Ti2Mo5 (I4/mmm)

Ti2Mo5 was derived from Ta2Mo5 (I4/mmm) by replacing Ta by Ti.

How was it computed?
r2SCAN: meta-GGA DFT, gave the structure
HSE06: hybrid DFT, relaxed for itself
PBEsol: plane-wave DFT, relaxed for itself
SevenNet-l3i5: machine-learned potential, relaxed for itself

Computing times, on virtual CPUs of a shared AMD EPYC server
Method | k-points | One run
r2SCAN | 12×12×12 | 65 s on 1 CPU
PBEsol | 12×12×12 | 42 s on 1 CPU
r2SCAN+SOC | 12×12×12 | 77 s on 4 CPUs
HSE06 | 10×10×10 | 32 s on 16 CPUs
HSE12s | 10×10×10 | 37 s on 16 CPUs
SevenNet-l3i5 | n/a | under 1 s on 1 CPU
PBEsol+DMFT (w2dynamics) | 12×12×12 | not given
One run is the wall time to compute the 7-atom cell from scratch, at fixed geometry with those k-points, plus any analysis of its bands, orbitals and charges, which differs between methods. DMFT's k-points and times are for primitive cells, which can have fewer atoms, and one run covers its bands and all the iterations of its loop.

HSE06 tends to make a metal's bands too wide and its moments too large, so a GGA is often nearer to measurement. The density of states is a broadened average over interpolated bands, and can be 20% or more from the value at the Fermi level itself.

What does the calculation predict?
Property | r2SCAN | HSE06 | PBEsol | SevenNet-l3i5
Formation energy (eV/atom) | −0.125 | −0.095 | −0.140 | −0.184
Volume per atom (Å³) | 15.63 | 15.45 | 15.26 | 15.93
Bulk modulus (GPa) | 212 | n/a | 221 | 202
Density of states at E_F (states/eV per atom) | 0.78 | 0.69 | 0.74 | n/a
Shear modulus (GPa) | 85 | n/a | 91 | 40
Debye temperature from elasticity (K) | 416 | n/a | 429 | 290
Highest phonon at Γ (cm⁻¹) | n/a | n/a | 290 | 208

It has no band gap in r2SCAN, and the states at the Fermi level are mainly Mo d and Ti d. It has none in HSE06 or HSE12s either. Dynamical mean-field theory (PBEsol+DMFT in w2dynamics; U = 3.2 eV and J = 0.53 eV on Mo d; U = 3.7 eV and J = 0.57 eV on Ti d) describes the paramagnet at 600 K. Such results depend on U and J. The paramagnet is a Fermi liquid. It has a mass enhancement of 1.1 and no large unscreened d moment.

What is known of its stability?
At 0 K, PBEsol finds no imaginary vibration at the zone centre.

Where are the atoms?
The crystal is tetragonal (I4/mmm). Its primitive cell in extended XYZ format, in Å:
7
Lattice="0 -3.139 0 -3.139 0 0 1.5695 -1.5695 -11.1045" pbc="T T T"
Mo 0 0 0
Mo -1.569 -1.569 -4.815
Mo 0 -3.139 -6.289
Mo -1.569 -1.569 -1.553
Mo 0 -3.139 -9.551
Ti -1.569 -1.569 -7.942
Ti 0 -3.139 -3.162